Hf3NbAlSi3 (Pm)

This crystal was modelled from Hf3TiAlSi3 (Pm; itself made from HfSi by substitution) by replacing Ti by Nb.

The geometry is from PBEsol (VASP, 500 eV cutoff) under symmetry constraints. Values from the machine-learned potential PET-OMAD-S follow a separate relaxation.

Computing times, on virtual CPUs of a shared server
Method | k-points | One run
PBEsol (VASP) | 7×10×6 | 4 min on 2 CPUs
SCAN (VASP) | 7×10×6 | 2.7 min on 8 CPUs
PET-OMAD-S | n/a | under 1 s on 1 CPU
One run is the wall time to compute the 8-atom cell from scratch, at fixed geometry with those k-points, plus any analysis of its bands, orbitals and charges, which differs between methods.

The density of states is a broadened average over interpolated bands, and can be 20% or more from the value at the Fermi level itself.

Formation energy (eV/atom): PBEsol gives −0.745, PET-OMAD-S gives −0.737
Volume per atom (Å³): PBEsol gives 16.71, PET-OMAD-S gives 16.75
Bulk modulus (GPa): PET-OMAD-S gives 143
Density of states at E_F (states/eV per atom): PBEsol gives 0.25

It has no band gap in PBEsol, and the states at the Fermi level are mainly Hf d and Nb d.

At 0 K, PET-OMAD-S finds no imaginary vibration in a supercell of 64 atoms.

Monoclinic, Pm (No. 6), with a = 5.226 Å, b = 3.751 Å, c = 6.820 Å, β = 90.6°
Al 1a (0.355, 0, 0.951)
Si 1b (0.866, 1/2, 0.545), 1a (0.145, 0, 0.463), 1b (0.635, 1/2, 0.041)
Nb 1b (0.381, 1/2, 0.666)
Hf 1a (0.629, 0, 0.332), 1a (0.867, 0, 0.821), 1b (0.122, 1/2, 0.182)